Relaxed structures: Co3Ga

Superlattices of Co3Ga and Co3Al were built with (001) interfaces. Each has n planes of Ga and then n of Al, and n was varied. Each stands free: its atoms and lattice relaxed, so the two kinds of layer share one in-plane lattice. The two pure crystals are given unstrained, in the same structure.

Co6AlGa (P4/mmm), 1 + 1 superlattice, spin-polarized, relaxed in r2SCAN (VASP) (doubtful):
{"group": "P4/mmm", "cell": {"a": 3.648, "c": 6.933}, "sites": [["Al", "1c", 0.5, 0.5, 0], ["Co", "1a", 0, 0, 0], ["Co", "1d", 0.5, 0.5, 0.5], ["Co", "4i", 0, 0.5, 0.2494], ["Ga", "1b", 0, 0, 0.5]]}

Co6AlGa (P4/nmm), 2 + 2 superlattice, spin-polarized, relaxed in r2SCAN (VASP) (doubtful):
{"group": "P4/nmm", "origin": 2, "cell": {"a": 3.648, "c": 13.87}, "sites": [["Al", "2c", 0.25, 0.25, 0.8752], ["Co", "2a", 0.25, 0.75, 0], ["Co", "2b", 0.25, 0.75, 0.5], ["Co", "2c", 0.25, 0.25, 0.1247], ["Co", "2c", 0.25, 0.25, 0.6254], ["Co", "4f", 0.25, 0.75, 0.2494], ["Ga", "2c", 0.25, 0.25, 0.3748]]}

Co3Al (Fm-3m), spin-polarized, relaxed in PBEsol (GPAW):
{"group": "Fm-3m", "cell": {"a": 5.614}, "sites": [["Al", "4b", 0, 0, 0.5], ["Co", "4a", 0, 0, 0], ["Co", "8c", 0.25, 0.25, 0.25]]}
